Trigonal H2Sb2HfO6 from first principles

H2Sb2HfO6 was built from H2Sb2ZrO6 (P-3m1; itself made from H2P2ZrO6 by substitution) by replacing Zr by Hf.

How was it computed?
The geometry is from PBE+D3(BJ) (GPAW, 800 eV cutoff) under symmetry constraints. Single-point runs followed with the hybrid HSE06 (VASP). Values from the machine-learned potential MACE-MPA-0+D3(BJ) follow a separate relaxation.

Computing times, on virtual CPUs of a shared server
Method | k-points | One run
PBE+D3(BJ) (GPAW) | 5×5×5 | 3.3 min on 2 CPUs
MS2 (VASP) | 5×5×5 | not given
HSE06 (VASP) | 3×3×3 | not given
MACE-MPA-0+D3(BJ) | n/a | under 1 s on 1 CPU
One run is the wall time to compute the 11-atom cell from scratch, at fixed geometry with those k-points, plus any analysis of its bands, orbitals and charges, which differs between methods.

A machine-learned potential finds that this structure, once disturbed, distorts and gains at least 49 meV per atom. The HSE06 k-mesh misses a band edge, which was reached by a step of 0.15 eV along the PBE+D3(BJ) bands.

What does the calculation predict?
Property | PBE+D3(BJ) | HSE06 | MACE-MPA-0+D3(BJ)
Band gap (eV) | 2.96 | 4.68 | n/a
Formation energy (eV/atom) | −1.393 | n/a | −1.527
Volume per atom (Å³) | 15.38 | n/a | 14.84
Harmonic-mean electron mass (m_e) | 0.539 | n/a | n/a

In PBE+D3(BJ) the gap is indirect; the valence edge is mainly O p.

What is known of its stability?
At 0 K, MACE-MPA-0+D3(BJ) finds it unstable, with imaginary vibration at the zone centre (down to 86i cm⁻¹).

Where are the atoms?
data_H2Sb2HfO6
_symmetry_space_group_name_H-M 'P-3m1'
_symmetry_Int_Tables_number 164
_cell_length_a 5.98
_cell_length_b 5.98
_cell_length_c 5.464
_cell_angle_alpha 90
_cell_angle_beta 90
_cell_angle_gamma 120
loop_
_atom_site_label
_atom_site_fract_x
_atom_site_fract_y
_atom_site_fract_z
H1 0.6667 0.3333 0.3637
O1 0.1624 0.3248 0.2207
Hf1 0 0 0
Sb1 0.3333 0.6667 0.326